Crystal record: VIr2Te4Se2 (Cm)

This crystal was derived from VIr2Te6 (C2/m) by replacing 33.3% of the Te by Se in an ordered pattern.

How was it computed?
VASP relaxed the cell in r2SCAN, with PBE PAW potentials (V_sv, Se, Te, Ir), a 500 eV cutoff, Gaussian smearing of 0.1 eV. A copy was also relaxed with PBEsol (VASP) and the machine-learned potential SevenNet-0.

Computing times, on virtual CPUs of a shared Intel Xeon server
Method | k-points | One run
r2SCAN (VASP) | 9×6×9 | not given
r2SCAN (GPAW) | 9×6×9 | 38 min on 8 CPUs
PBEsol (VASP) | 9×6×9 | not given
SevenNet-0 | n/a | under 1 s on 1 CPU
PBEsol+DMFT (w2dynamics) | 10×6×10 | not given
One run is the wall time to compute the 9-atom cell from scratch, at fixed geometry with those k-points, plus any analysis of its bands, orbitals and charges, which differs between methods. DMFT's k-points and times are for primitive cells, which can have fewer atoms, and one run covers its bands and all the iterations of its loop.

r2SCAN tends to overstate a metal's moments. The spins were started parallel, and another order may lie lower.

Where are the atoms?
The crystal is monoclinic (Cm). Its primitive cell in extended XYZ format, in Å:
9
Lattice="0 3.9701 0 -0.1844 0 5.4434 9.7837 -1.9851 -0.196" pbc="T T T"
V 9.544 1.985 5.114
Te 2.209 0 4.268
Te 7.373 1.985 0.976
Te 5.517 1.985 3.896
Te 0.802 1.985 1.516
Se 4.145 0 1.523
Se 8.78 0 3.646
Ir 6.54 0 2.488
Ir 3.085 1.985 2.809

What does the calculation predict?
Method | Formation energy (eV/atom) | Spin moment per atom (μB) | Volume per atom (Å³) | Bulk modulus (GPa)
r2SCAN | −0.397 | 0.22 | 23.48 | n/a
PBEsol | −0.298 | 0.14 | 22.47 | n/a
SevenNet-0 | −0.313 | n/a | 23.67 | 55

It has no band gap in r2SCAN, and the states at the Fermi level are mainly V d, Te p and Ir d. Dynamical mean-field theory (PBEsol+DMFT in w2dynamics; U = 4.9 eV and J = 0.64 eV on V d; a static U of 3 eV on Se p and 2 eV on Te p) describes the paramagnet at 600 K. Such results depend on U and J, and some true Mott insulators stay metals. The paramagnet is a bad metal, in which d electrons of V scatter too strongly to form quasiparticles, so it has no mass enhancement. It has unscreened d moments of up to 2.3 μB.

What is known of its stability?
At 0 K, SevenNet-0 finds it unstable, with imaginary vibration in a supercell of 72 atoms (down to 46i cm⁻¹). Its r2SCAN energy of mixing from VIr2Te6 and VIr2Se6 in the C2/m structure is +18 meV/atom.